V6Sn2O (Fm-3m)

V6Sn2O was built from Ti6Sn2O (Fm-3m) by replacing Ti by V.

Our DFT code relaxed the cell in r2SCAN, with our DFT code's soft PAW datasets, plane waves to 500 eV, Gaussian smearing of 0.1 eV. A copy was also relaxed with the hybrid HSE06 (our DFT code), PBEsol (our DFT code) and the machine-learned potential PET-OMat-S.

Computing times, on virtual CPUs of a shared AMD EPYC server
Method | k-points | One run
r2SCAN (our DFT code) | 6×6×6 | 21 s on 1 CPU
r2SCAN (VASP) | 6×6×6 | not given
PBEsol (our DFT code) | 6×6×6 | 14 s on 1 CPU
r2SCAN+rVV10 (our DFT code) | 6×6×6 | 46 s on 1 CPU
HSE06 (our DFT code) | 6×6×6 | 54 s on 4 CPUs
PET-OMat-S | n/a | under 1 s on 1 CPU
PBEsol+DMFT (w2dynamics) | 10×10×10 | not given
One run is the wall time to compute the 9-atom cell from scratch, at fixed geometry with those k-points, plus any analysis of its bands, orbitals and charges, which differs between methods. DMFT's k-points and times are for primitive cells, which can have fewer atoms, and one run covers its bands and all the iterations of its loop.

HSE06 tends to make a metal's bands too wide and its moments too large, so a GGA is often nearer to measurement. The density of states is a broadened average over interpolated bands, and can be 20% or more from the value at the Fermi level itself.

{"space_group": "Fm-3m (No. 225)", "abc_angstrom": [7.933, 7.933, 7.933], "angles": [90, 90, 90], "sites": [["O", "4a", 0, 0, 0], ["V", "24e", 0, 0, 0.26], ["Sn", "8c", 0.25, 0.25, 0.25]]}

Property | Method and value
Formation energy (eV/atom) | r2SCAN gives −0.457, HSE06 gives −0.465, PBEsol gives −0.456
Volume per atom (Å³) | r2SCAN gives 13.87, HSE06 gives 13.63, PBEsol gives 13.58, PET-OMat-S gives 16.81
Density of states at E_F (states/eV per atom) | r2SCAN gives 1.36, HSE06 gives 0.97, PBEsol gives 1.49
Highest phonon at Γ (cm⁻¹) | PBEsol gives 457, PET-OMat-S gives 424

It has no band gap in r2SCAN, and the states at the Fermi level are mainly V d. It has none in HSE06 either. Dynamical mean-field theory (PBEsol+DMFT in w2dynamics; U = 5.8 eV and J = 0.64 eV on V d; a static U of 8 eV on O p) describes the paramagnet at 600 K. Such results depend on U and J, and some true Mott insulators stay metals. The paramagnet is a Fermi liquid. It has a mass enhancement of 1.6 and no large unscreened d moment.

At 0 K, PBEsol finds it unstable against strain.